Relaxed structures: W5Mo

The amount of Ta in W5Mo was varied, by putting it in place of one W atom (site 2 of 3) in cells of 24, 12 and 6 atoms. In each cell the atoms and the lattice relaxed.

Ta substituting for W (site 2 of 3) in W5Mo (Cmmm), 5% Ta, relaxed in PBE (VASP):
24
Lattice="3.1837 -4.5052 0 -3.1837 -4.5052 0 -3.1837 0 -13.5289" pbc="T T T"
W -1.592 -6.761 -11.29
W -3.177 -4.505 -11.304
W -0.007 -4.505 -11.304
W -1.592 -2.249 -11.29
W -3.184 -6.758 -9.024
Ta -4.775 -4.505 -9.024
W -1.592 -4.505 -9.024
W -3.184 -2.253 -9.024
W -1.592 -6.76 -6.757
W -1.592 -2.25 -6.757
W -3.177 -4.505 -6.744
W -0.007 -4.505 -6.744
W 0 -6.758 -4.498
W -1.592 -4.505 -4.502
W 1.592 -4.505 -4.498
W 0 -2.253 -4.498
W -1.592 -6.758 -2.246
W -3.184 -4.505 -2.246
W 0 -4.505 -2.246
W -1.592 -2.252 -2.246
Mo 0 -6.758 -0.006
Mo -1.592 -4.505 -0.008
Mo 1.592 -4.505 -0.002
Mo 0 -2.253 -0.006

Ta substituting for W (site 2 of 3) in W5Mo (Cmmm), 10% Ta, relaxed in PBE (VASP):
12
Lattice="3.1925 0 0 0 -4.5144 0 -1.5962 2.2572 -13.5264" pbc="T T T"
W 1.596 -2.257 -11.329
W 0 0 -11.291
Ta 0 -2.257 -9.023
W 1.596 0 -9.022
W 0 0 -6.751
W 1.596 -2.257 -6.717
W 0 -2.257 -4.496
W 1.596 0 -4.486
W 0 0 -2.252
W 1.596 -2.257 -2.24
Mo 0 -2.257 -0.018
Mo 1.596 0 -0.007

Ta substituting for W (site 2 of 3) in W5Mo (Cmmm), 20% Ta, relaxed in PBE (VASP):
6
Lattice="1.5986 -2.2693 0 1.5986 2.2693 0 0 0 13.5534" pbc="T T T"
W 0 0 2.192
Ta 1.599 0 4.512
W 0 0 6.835
W 1.599 0 9.065
W 0 0 11.303
Mo 1.599 0 13.53

Ta substituting for W (site 2 of 3) in W5Mo (Cmmm), 20% Ta, relaxed in r2SCAN (GPAW):
6
Lattice="1.5925 -2.261 0 1.5925 2.261 0 0 0 13.5099" pbc="T T T"
W 0 0 2.184
Ta 1.593 0 4.499
W 0 0 6.816
W 1.593 0 9.036
W 0 0 11.264
Mo 1.593 0 13.486

Ta substituting for W (site 2 of 3) in W5Mo (Cmmm), 20% Ta, relaxed in PBEsol (SIESTA):
6
Lattice="1.5855 -2.2494 0 1.5855 2.2494 0 0 0 13.4451" pbc="T T T"
W 0 0 2.176
Ta 1.586 0 4.475
W 0 0 6.776
W 1.586 0 8.991
W 0 0 11.214
Mo 1.586 0 13.424
